Relaxed structures: MnCo3PtNi3

In MnCo3PtNi3, one Co atom in 12 (next to 4 Co, 2 Mn, 4 Ni and 2 Pt) was replaced by Al or Cu. All runs used one cell of 32 atoms, in which the atoms and the lattice relaxed.

Al substituting for Co (next to 4 Co, 2 Mn, 4 Ni and 2 Pt) in MnCo3PtNi3 (Pmm2), 1 in 12, spin-polarized, relaxed in PBEsol:
{"group": "Fmm2", "cell": {"a": 7.151, "b": 14.069, "c": 14.402}, "sites": [["Al", "4a", 0, 0, 0.001], ["Co", "4a", 0, 0, 0.5011], ["Co", "8c", 0, 0.1252, 0.3776], ["Co", "8c", 0, 0.1255, 0.6247], ["Co", "8c", 0, 0.1268, 0.1256], ["Co", "8c", 0, 0.1269, 0.8716], ["Co", "8c", 0, 0.2484, 0.0018], ["Mn", "8b", 0.25, 0.25, 0.1259], ["Mn", "8d", 0.2469, 0, 0.6274], ["Ni", "4a", 0, 0, 0.2457], ["Ni", "4a", 0, 0, 0.7477], ["Ni", "8c", 0, 0.2499, 0.2471], ["Ni", "16e", 0.2464, 0.1264, 0.5027], ["Ni", "16e", 0.2496, 0.1253, 0.247], ["Pt", "8b", 0.25, 0.25, 0.3761], ["Pt", "8d", 0.2499, 0, 0.8752]]}

Al substituting for Co (next to 4 Co, 2 Mn, 4 Ni and 2 Pt) in MnCo3PtNi3 (Pmm2), 1 in 12, spin-polarized, relaxed in r2SCAN:
{"group": "Fmm2", "cell": {"a": 7.327, "b": 14.03, "c": 14.708}, "sites": [["Al", "4a", 0, 0, 0.9983], ["Co", "4a", 0, 0, 0.4974], ["Co", "8c", 0, 0.1248, 0.3772], ["Co", "8c", 0, 0.1254, 0.6256], ["Co", "8c", 0, 0.1265, 0.1254], ["Co", "8c", 0, 0.1272, 0.8702], ["Co", "8c", 0, 0.2452, 0.9992], ["Mn", "8b", 0.25, 0.25, 0.1278], ["Mn", "8d", 0.2482, 0, 0.6276], ["Ni", "4a", 0, 0, 0.2496], ["Ni", "4a", 0, 0, 0.7488], ["Ni", "8c", 0, 0.2495, 0.2486], ["Ni", "16e", 0.2407, 0.1272, 0.5014], ["Ni", "16e", 0.2485, 0.1249, 0.2491], ["Pt", "8b", 0.25, 0.25, 0.3753], ["Pt", "8d", 0.2486, 0, 0.8752]]}

Cu substituting for Co (next to 4 Co, 2 Mn, 4 Ni and 2 Pt) in MnCo3PtNi3 (Pmm2), 1 in 12, spin-polarized, relaxed in PBEsol:
{"group": "Fmm2", "cell": {"a": 7.137, "b": 14.071, "c": 14.37}, "sites": [["Co", "4a", 0, 0, 0.9992], ["Co", "8c", 0, 0.1251, 0.6259], ["Co", "8c", 0, 0.1252, 0.123], ["Co", "8c", 0, 0.1252, 0.8756], ["Co", "8c", 0, 0.1277, 0.3752], ["Co", "8c", 0, 0.2496, 0.4982], ["Cu", "4a", 0, 0, 0.4964], ["Mn", "8b", 0.25, 0.25, 0.374], ["Mn", "8d", 0.25, 0, 0.8742], ["Ni", "4a", 0, 0, 0.2538], ["Ni", "4a", 0, 0, 0.7529], ["Ni", "8c", 0, 0.2495, 0.7528], ["Ni", "16e", 0.247, 0.126, 0.9972], ["Ni", "16e", 0.2496, 0.1251, 0.2532], ["Pt", "8b", 0.25, 0.25, 0.1242], ["Pt", "8d", 0.2494, 0, 0.125]]}

Cu substituting for Co (next to 4 Co, 2 Mn, 4 Ni and 2 Pt) in MnCo3PtNi3 (Pmm2), 1 in 12, spin-polarized, relaxed in r2SCAN:
{"group": "Fmm2", "cell": {"a": 7.31, "b": 14.061, "c": 14.66}, "sites": [["Co", "4a", 0, 0, 0.0026], ["Co", "8c", 0, 0.1248, 0.1226], ["Co", "8c", 0, 0.1252, 0.6266], ["Co", "8c", 0, 0.1254, 0.8751], ["Co", "8c", 0, 0.1283, 0.3755], ["Co", "8c", 0, 0.249, 0.5015], ["Cu", "4a", 0, 0, 0.4984], ["Mn", "8b", 0.25, 0.25, 0.3721], ["Mn", "8d", 0.2493, 0, 0.3739], ["Ni", "4a", 0, 0, 0.2508], ["Ni", "4a", 0, 0, 0.7521], ["Ni", "8c", 0, 0.2482, 0.7503], ["Ni", "16e", 0.246, 0.1247, 0.251], ["Ni", "16e", 0.2465, 0.1263, 0.9989], ["Pt", "8b", 0.25, 0.25, 0.1251], ["Pt", "8d", 0.2494, 0, 0.1257]]}
